Relaxed structures: TaNi3

Films of TaNi3 with (100) faces were cut to different thicknesses. Each has the bulk's composition, and bare surfaces. The in-plane lattice was held at the bulk's, and all atoms relaxed.

TaNi3 (I4/mmm), relaxed in r2SCAN:
{"group": "I4/mmm", "cell": {"a": 3.598, "c": 7.419}, "sites": [["Ni", "2b", 0, 0, 0.5], ["Ni", "4d", 0, 0.5, 0.25], ["Ta", "2a", 0, 0, 0]]}

TaNi3 (I4/mmm), relaxed in r2SCAN+rVV10:
{"group": "I4/mmm", "cell": {"a": 3.587, "c": 7.395}, "sites": [["Ni", "2b", 0, 0, 0.5], ["Ni", "4d", 0, 0.5, 0.25], ["Ta", "2a", 0, 0, 0]]}

The (100) surface of TaNi3 (I4/mmm), 3.6 Å film, relaxed in r2SCAN:
8
Lattice="7.4194 0 0 0 3.5979 0 0 0 14.7939" pbc="T T F"
Ni 1.88 0 6.584
Ni 5.539 0 6.584
Ni 0 1.799 6.559
Ta 3.71 1.799 6.596
Ta 0 0 8.198
Ni 3.71 0 8.235
Ni 1.829 1.799 8.21
Ni 5.59 1.799 8.21

The (100) surface of TaNi3 (I4/mmm), 3.6 Å film, relaxed in PBEsol:
8
Lattice="7.3964 0 0 0 3.5879 0 0 0 14.7939" pbc="T T F"
Ni 1.861 0 6.58
Ni 5.536 0 6.58
Ni 0 1.794 6.575
Ta 3.698 1.794 6.589
Ta 0 0 8.204
Ni 3.698 0 8.219
Ni 1.838 1.794 8.214
Ni 5.559 1.794 8.214

The (100) surface of TaNi3 (I4/mmm), 3.6 Å film, relaxed in r2SCAN+rVV10:
8
Lattice="7.3954 0 0 0 3.587 0 0 0 14.7939" pbc="T T F"
Ni 1.869 0 6.581
Ni 5.526 0 6.581
Ni 0 1.794 6.563
Ta 3.698 1.794 6.587
Ta 0 0 8.206
Ni 3.698 0 8.231
Ni 1.829 1.794 8.213
Ni 5.567 1.794 8.213

The (100) surface of TaNi3 (I4/mmm), 5.4 Å film, relaxed in r2SCAN:
12
Lattice="7.4194 0 0 0 3.5979 0 0 0 16.5877" pbc="T T F"
Ni 0 1.799 6.535
Ta 3.71 1.799 6.514
Ni 1.932 0 6.598
Ni 5.487 0 6.598
Ta 0 0 8.294
Ni 3.71 0 8.294
Ni 1.947 1.799 8.294
Ni 5.472 1.799 8.294
Ni 1.932 0 9.989
Ni 5.487 0 9.989
Ni 0 1.799 10.053
Ta 3.71 1.799 10.073

The (100) surface of TaNi3 (I4/mmm), 5.4 Å film, relaxed in PBEsol:
12
Lattice="7.3964 0 0 0 3.5879 0 0 0 16.5877" pbc="T T F"
Ni 0 1.794 6.54
Ta 3.698 1.794 6.516
Ni 1.918 0 6.601
Ni 5.478 0 6.601
Ta 0 0 8.294
Ni 3.698 0 8.294
Ni 1.942 1.794 8.294
Ni 5.454 1.794 8.294
Ni 1.918 0 9.986
Ni 5.478 0 9.986
Ni 0 1.794 10.048
Ta 3.698 1.794 10.072

The (100) surface of TaNi3 (I4/mmm), 5.4 Å film, relaxed in r2SCAN+rVV10:
12
Lattice="7.3954 0 0 0 3.587 0 0 0 16.5877" pbc="T T F"
Ni 0 1.794 6.533
Ta 3.698 1.794 6.511
Ni 1.922 0 6.6
Ni 5.473 0 6.6
Ta 0 0 8.294
Ni 3.698 0 8.294
Ni 1.941 1.794 8.294
Ni 5.454 1.794 8.294
Ni 1.922 0 9.988
Ni 5.473 0 9.988
Ni 0 1.794 10.054
Ta 3.698 1.794 10.076

The (100) surface of TaNi3 (I4/mmm), 7.2 Å film, relaxed in r2SCAN:
16
Lattice="7.4194 0 0 0 3.5979 0 0 0 18.3816" pbc="T T F"
Ni 0 1.799 6.486
Ni 1.943 0 6.586
Ni 5.476 0 6.586
Ta 3.71 1.799 6.567
Ta 0 0 8.198
Ni 3.71 0 8.301
Ni 1.898 1.799 8.309
Ni 5.522 1.799 8.309
Ni 1.812 0 10.073
Ni 5.608 0 10.073
Ni 0 1.799 10.081
Ta 3.71 1.799 10.183
Ta 0 0 11.815
Ni 1.767 1.799 11.796
Ni 5.653 1.799 11.796
Ni 3.71 0 11.895

The (100) surface of TaNi3 (I4/mmm), 7.2 Å film, relaxed in PBEsol:
16
Lattice="7.3964 0 0 0 3.5879 0 0 0 18.3816" pbc="T T F"
Ni 0 1.794 6.497
Ni 1.928 0 6.593
Ni 5.468 0 6.593
Ta 3.698 1.794 6.568
Ta 0 0 8.206
Ni 3.698 0 8.297
Ni 1.892 1.794 8.31
Ni 5.504 1.794 8.31
Ni 1.806 0 10.071
Ni 5.59 0 10.071
Ni 0 1.794 10.085
Ta 3.698 1.794 10.175
Ta 0 0 11.814
Ni 1.77 1.794 11.789
Ni 5.626 1.794 11.789
Ni 3.698 0 11.885

The (100) surface of TaNi3 (I4/mmm), 7.2 Å film, relaxed in r2SCAN+rVV10:
16
Lattice="7.3954 0 0 0 3.587 0 0 0 18.3816" pbc="T T F"
Ni 0 1.794 6.488
Ni 1.933 0 6.589
Ni 5.462 0 6.589
Ta 3.698 1.794 6.564
Ta 0 0 8.203
Ni 3.698 0 8.301
Ni 1.892 1.794 8.311
Ni 5.504 1.794 8.311
Ni 1.806 0 10.07
Ni 5.589 0 10.07
Ni 0 1.794 10.081
Ta 3.698 1.794 10.178
Ta 0 0 11.818
Ni 1.764 1.794 11.792
Ni 5.631 1.794 11.792
Ni 3.698 0 11.894
